Computed properties of Mg3Rh2NiIn3 (P-62m)

The starting structure is a calculated one from the Alexandria database (agm004504572).

How was it computed?
r2SCAN: meta-GGA DFT (our DFT code), gave the structure
HSE06: hybrid DFT (our DFT code), at the r2SCAN geometry
PBEsol: plane-wave DFT (our DFT code), relaxed for itself
SevenNet-l3i5: machine-learned potential, relaxed for itself

Computing times, on virtual CPUs of a shared Intel Xeon server
Method | k-points | One run
r2SCAN (our DFT code) | 5×5×10 | 1.9 min on 1 CPU
r2SCAN (VASP) | 5×5×10 | not given
PBEsol (our DFT code) | 5×5×10 | 56 s on 1 CPU
r2SCAN+rVV10 (our DFT code) | 5×5×10 | 63 s on 1 CPU
HSE06 (our DFT code) | 5×5×10 | 82 s on 6 CPUs
SevenNet-l3i5 | n/a | under 1 s on 1 CPU
PBEsol+DMFT (w2dynamics) | 10×6×6 | not given
One run is the wall time to compute the 9-atom cell from scratch, at fixed geometry with those k-points, plus any analysis of its bands, orbitals and charges, which differs between methods. DMFT's k-points and times are for primitive cells, which can have fewer atoms, and one run covers its bands and all the iterations of its loop.

The properties listed below are for a state with no moment on Ni. HSE06 tends to make a metal's bands too wide and its moments too large, so a GGA is often nearer to measurement. The density of states is a broadened average over interpolated bands, and can be 20% or more from the value at the Fermi level itself. A review of the runs doubts the density of states from r2SCAN (our DFT code), PBEsol (our DFT code), r2SCAN+rVV10 (our DFT code) and HSE06 (our DFT code), as the k-mesh, or the interpolation on it, may be too coarse.

Where are the atoms?
The crystal is hexagonal (P-62m). Its primitive cell in extended XYZ format, in Å:
9
Lattice="7.5749 0 0 -3.7874 6.5601 0 0 0 3.1484" pbc="T T T"
Mg -2.313 4.006 0
Mg 4.625 0 0
Mg 1.475 2.554 0
Ni 0 0 0
Rh 3.787 2.187 1.574
Rh 0 4.373 1.574
In -1.054 1.825 1.574
In 2.107 0 1.574
In 2.734 4.735 1.574

What does the calculation predict?
Property | r2SCAN | HSE06 | PBEsol | SevenNet-l3i5
Formation energy (eV/atom) | −0.340 | n/a | −0.308 | −0.344
Volume per atom (Å³) | 17.38 | n/a | 17.15 | 18.13
Bulk modulus (GPa) | n/a | n/a | 99 | 91
Density of states at E_F (states/eV per atom) | 0.38 | 0.29 | 0.40 | n/a
Shear modulus (GPa) | n/a | n/a | 38 | 21
Debye temperature from elasticity (K) | n/a | n/a | 295 | 222
Highest phonon at Γ (cm⁻¹) | n/a | n/a | 255 | 226

It has no band gap in r2SCAN. It has none in HSE06 either. With 6×6×13 k-points in place of 5×5×10, r2SCAN gives a density of states at E_F of 0.43 states/eV per atom. Dynamical mean-field theory (PBEsol+DMFT in w2dynamics; U = 8.5 eV and J = 0.93 eV on Ni d; U = 4.5 eV and J = 0.67 eV on Rh d) describes the paramagnet at 600 K. Such results depend on U and J. The paramagnet is a Fermi liquid. It has a mass enhancement of 1.1 and no large unscreened d moment.

What is known of its stability?
At 0 K, PBEsol finds no imaginary vibration at the zone centre.